Pd2IrNiSi8 (P2/m)

This crystal was built from Ru2CoNiSi8 (P2/m; itself made from CoSi2 by substitution) by replacing Co by Ir, then replacing Ru by Pd.

Method
Structure relaxed by r2SCAN in the program VASP. Also run on that structure: LDA (GPAW). Relaxed separately: PBEsol (VASP) and the machine-learned potential PET-OMat-S.

Computing times, on virtual CPUs of a shared Intel Xeon server
Method | k-points | One run
r2SCAN (VASP) | 5×8×5 | not given
r2SCAN (GPAW) | 5×8×5 | 5.8 min on 8 CPUs
PBEsol (VASP) | 5×8×5 | not given
LDA (GPAW) | 5×8×5 | 4.4 min on 4 CPUs
LAK (VASP) | 5×8×5 | not given
PET-OMat-S | n/a | under 1 s on 1 CPU
One run is the wall time to compute the 12-atom cell from scratch, at fixed geometry with those k-points, plus any analysis of its bands, orbitals and charges, which differs between methods.

The properties listed below are for a state with no moment on Ni. The density of states is a broadened average over interpolated bands, and can be 20% or more from the value at the Fermi level itself.

Structure
data_Pd2IrNiSi8
_symmetry_space_group_name_H-M 'P2/m'
_symmetry_Int_Tables_number 10
_cell_length_a 6.837
_cell_length_b 4.014
_cell_length_c 6.881
_cell_angle_alpha 90
_cell_angle_beta 108.02
_cell_angle_gamma 90
loop_
_atom_site_label
_atom_site_fract_x
_atom_site_fract_y
_atom_site_fract_z
Si1 0.6221 0.5 0.3703
Si2 0.8788 0.5 0.1153
Si3 0.1194 0 0.3567
Si4 0.3631 0 0.1171
Ir1 0.5 0.5 0
Ni1 0 0 0
Pd1 0 0.5 0.5
Pd2 0.5 0 0.5

Properties
Property | Method and value
Formation energy (eV/atom) | r2SCAN gives −0.304, PBEsol gives −0.405, PET-OMat-S gives −0.315
Volume per atom (Å³) | r2SCAN gives 14.97, PBEsol gives 14.92, PET-OMat-S gives 15.34
Bulk modulus (GPa) | PET-OMat-S gives 138
Density of states within 0.4 eV of E_F (states/eV per atom) | r2SCAN gives 0.21, PBEsol gives 0.25, LDA gives 0.25

It has no band gap in r2SCAN.

Stability
At 0 K, PET-OMat-S finds no imaginary vibration in a supercell of 48 atoms.